Relaxed structures: HfNiSi

One point defect at a time was put into HfNiSi: Ni vacancy (7-fold site); Hf-on-Ni antisite (7-fold site). The perfect cell has 36 atoms. Its lattice was held, and the atoms relaxed.

HfNiSi (R-3m), relaxed in PBEsol:
{"group": "R-3m", "cell": {"a": 4.065, "c": 40.216}, "sites": [["Hf", "6c", 0, 0, 0.3061], ["Hf", "6c", 0, 0, 0.4402], ["Ni", "6c", 0, 0, 0.1294], ["Ni", "6c", 0, 0, 0.3777], ["Si", "6c", 0, 0, 0.0672], ["Si", "6c", 0, 0, 0.1873]]}

A neutral Ni vacancy (7-fold site) in HfNiSi (R-3m), 36-atom cell, relaxed in r2SCAN:
35
Lattice="-6.1191 -3.5329 0 6.1191 -3.5329 0 2.0397 1.1776 13.4914" pbc="T T T"
Si -4.037 -2.378 0.85
Si -0.04 -2.378 0.85
Si 4.081 -2.307 0.85
Ni -0.02 -4.697 1.525
Ni -2.038 -1.201 1.525
Ni 2.062 -1.165 1.527
Hf 2.041 -3.533 2.393
Hf 6.12 -3.531 2.393
Hf -2.038 -3.532 2.657
Si 0.135 -4.787 4.014
Si 4.081 -4.556 4.014
Si 1.907 -1.254 4.013
Ni 2.04 -3.532 4.969
Ni 0.001 0 4.969
Hf -3.839 -2.493 5.537
Hf -0.239 -2.493 5.538
Hf 4.08 -2.078 5.537
Hf 2.039 -3.534 7.73
Hf -0.001 0 7.73
Hf -2.041 -3.533 8.019
Ni 2.017 -5.876 8.546
Ni 4.079 -2.381 8.546
Ni 0.021 -2.343 8.547
Si 0.031 -4.728 9.454
Si 4.08 -4.675 9.454
Si 2.006 -1.197 9.454
Hf -4.069 -2.362 11.072
Hf -0.013 -2.362 11.072
Hf 4.078 -2.343 11.072
Ni 0.006 -4.711 12.004
Ni 4.082 -4.705 12.004
Ni 2.027 -1.185 12.004
Si -2.046 -3.537 12.682
Si 2.043 -3.537 12.672
Si 6.117 -3.528 12.672

A neutral Ni vacancy (7-fold site) in HfNiSi (R-3m), 36-atom cell, relaxed in PBEsol:
35
Lattice="-6.098 -3.5207 0 6.098 -3.5207 0 2.0327 1.1736 13.4054" pbc="T T T"
Si -4.019 -2.371 0.853
Si -0.04 -2.37 0.854
Si 4.068 -2.294 0.853
Ni -0.021 -4.678 1.517
Ni -2.03 -1.2 1.517
Ni 2.059 -1.158 1.521
Hf 2.036 -3.52 2.39
Hf 6.1 -3.518 2.39
Hf -2.03 -3.519 2.684
Si 0.142 -4.773 3.999
Si 4.068 -4.532 3.999
Si 1.895 -1.253 3.998
Ni 2.035 -3.519 4.942
Ni 0.002 0.001 4.942
Hf -3.813 -2.492 5.513
Hf -0.25 -2.491 5.514
Hf 4.066 -2.056 5.513
Hf 2.033 -3.522 7.658
Hf 6.097 -3.52 7.658
Hf -2.036 -3.522 7.944
Ni 2.008 -5.855 8.487
Ni 4.064 -2.375 8.487
Ni 0.021 -2.335 8.484
Si 0.029 -4.712 9.381
Si 4.064 -4.66 9.381
Si 1.999 -1.193 9.381
Hf -4.054 -2.357 10.99
Hf -0.016 -2.357 10.987
Hf 4.063 -2.333 10.99
Ni 0.005 -4.694 11.925
Ni 4.068 -4.69 11.925
Ni 2.017 -1.183 11.925
Si -2.04 -3.525 12.6
Si 2.035 -3.526 12.589
Si 6.095 -3.516 12.589

A neutral Hf-on-Ni antisite (7-fold site) in HfNiSi (R-3m), 36-atom cell, relaxed in r2SCAN:
36
Lattice="-6.1191 -3.5329 0 6.1191 -3.5329 0 2.0397 1.1776 13.4914" pbc="T T T"
Si -4.07 -2.357 0.797
Si -0.004 -2.357 0.797
Si 4.082 -2.346 0.797
Ni 0.003 -4.709 1.464
Ni -2.037 -1.176 1.464
Ni 2.042 -1.176 1.467
Hf -2.037 -3.531 2.38
Hf 2.042 -3.532 2.378
Hf 0.002 0.001 2.378
Si 0.064 -4.746 3.983
Si 4.081 -4.638 3.983
Si 1.98 -1.212 3.983
Ni 2.04 -3.533 4.886
Ni 6.119 -3.532 4.886
Hf -2.037 -3.531 5.015
Hf 1.98 -5.855 5.671
Hf 4.078 -2.423 5.671
Hf 0.062 -2.32 5.672
Hf -2.041 -3.533 7.95
Hf 2.039 -3.534 7.869
Hf 6.118 -3.532 7.869
Ni 2.011 -5.873 8.616
Ni 4.078 -2.388 8.616
Ni 0.027 -2.339 8.614
Si 0.008 -4.718 9.488
Si 4.077 -4.7 9.488
Si 2.029 -1.184 9.487
Hf -4.077 -2.36 11.09
Hf -0.007 -2.359 11.086
Hf 4.077 -2.351 11.09
Ni 0 -4.713 11.985
Ni 4.077 -4.709 11.985
Ni 2.035 -1.181 11.985
Si -2.038 -3.532 12.655
Si 2.033 -3.532 12.651
Si -0.003 -0.006 12.651

A neutral Hf-on-Ni antisite (7-fold site) in HfNiSi (R-3m), 36-atom cell, relaxed in PBEsol:
36
Lattice="-6.098 -3.5207 0 6.098 -3.5207 0 2.0327 1.1736 13.4054" pbc="T T T"
Si -4.056 -2.349 0.798
Si -0.003 -2.349 0.798
Si 4.069 -2.338 0.798
Ni 0.004 -4.693 1.459
Ni 4.068 -4.692 1.459
Ni 2.036 -1.172 1.463
Hf -2.029 -3.519 2.371
Hf 2.035 -3.52 2.367
Hf 0.002 0.002 2.367
Si 0.065 -4.73 3.959
Si 4.067 -4.62 3.959
Si 1.972 -1.208 3.96
Ni 2.034 -3.521 4.857
Ni 6.098 -3.52 4.857
Hf -2.03 -3.519 4.988
Hf 1.966 -5.831 5.656
Hf 4.064 -2.423 5.656
Hf 0.069 -2.307 5.656
Hf 2.032 -3.523 7.809
Hf 6.096 -3.52 7.809
Hf -2.034 -3.521 7.888
Ni 2.005 -5.854 8.555
Ni 4.064 -2.379 8.555
Ni 0.026 -2.332 8.553
Si 0.007 -4.702 9.421
Si 4.063 -4.684 9.421
Si 2.022 -1.18 9.42
Hf -4.063 -2.353 11.014
Hf -0.008 -2.352 11.01
Hf 4.062 -2.342 11.014
Ni 0 -4.697 11.902
Ni 4.063 -4.693 11.902
Ni 2.026 -1.177 11.903
Si -2.032 -3.52 12.568
Si 2.026 -3.521 12.562
Si -0.003 -0.006 12.562
